Crystal record: Ru4O5 (Cmcm)

Ru4O5 was built from Fe4O5 (Cmcm) by replacing Fe by Ru.

Method
Structure relaxed by r2SCAN in our DFT code. Relaxed separately: the hybrid HSE06 (our DFT code) and PBEsol (our DFT code).

Computing times, on virtual CPUs of a shared AMD EPYC server
Method | k-points | One run
r2SCAN (our DFT code) | 13×13×3 | 96 s on 2 CPUs
r2SCAN (VASP) | 13×13×3 | not given
PBEsol (our DFT code) | 13×13×3 | 1.7 min on 1 CPU
r2SCAN+rVV10 (our DFT code) | 13×13×3 | 1.8 min on 6 CPUs
HSE06 (our DFT code) | 12×12×3 | 68 s on 16 CPUs
HSE12s (our DFT code) | 12×12×3 | 92 s on 16 CPUs
One run is the wall time to compute the 18-atom cell from scratch, at fixed geometry with those k-points, plus any analysis of its bands, orbitals and charges, which differs between methods.

The cell's proportions changed by 24% as it relaxed. A machine-learned potential finds that this structure, once disturbed, distorts and gains at least 122 meV per atom. HSE06 tends to make a metal's bands too wide and its moments too large, so a GGA is often nearer to measurement. The density of states is a broadened average over interpolated bands, and can be 20% or more from the value at the Fermi level itself.

Structure
The crystal is orthorhombic (Cmcm). Its primitive cell in fractional coordinates:
a, b, c = 4.744, 4.744, 13.186 Å; α, β, γ = 90°, 90°, 140.4°
O 0.1482 0.8518 0.25
O 0.8518 0.1482 0.75
O 0.8825 0.1175 0.1405
O 0.1175 0.8825 0.8595
O 0.1175 0.8825 0.6405
O 0.8825 0.1175 0.3595
O 0.6402 0.3598 0.0217
O 0.3598 0.6402 0.9783
O 0.3598 0.6402 0.5217
O 0.6402 0.3598 0.4783
Ru 0 0 0
Ru 0 0 0.5
Ru 0.5213 0.4787 0.25
Ru 0.4787 0.5213 0.75
Ru 0.7511 0.2489 0.614
Ru 0.2489 0.7511 0.386
Ru 0.2489 0.7511 0.114
Ru 0.7511 0.2489 0.886

Stability
At 0 K, PBEsol finds it unstable, with imaginary vibration at the zone centre (down to 162i cm⁻¹).

Properties
Formation energy (eV/atom): r2SCAN gives −0.445, HSE06 gives −0.352, PBEsol gives −0.331
Volume per atom (Å³): r2SCAN gives 10.51, HSE06 gives 10.44, PBEsol gives 10.30
Density of states within 0.4 eV of E_F (states/eV per atom): r2SCAN gives 0.73, HSE06 gives 0.24, PBEsol gives 0.79
Highest phonon at Γ (cm⁻¹): PBEsol gives 609

It has no band gap in r2SCAN, and the states at the Fermi level are mainly Ru d. It has none in HSE06 or HSE12s either. PBEsol+DMFT in the program w2dynamics has no result, as it moved more charge than its fixed density allows.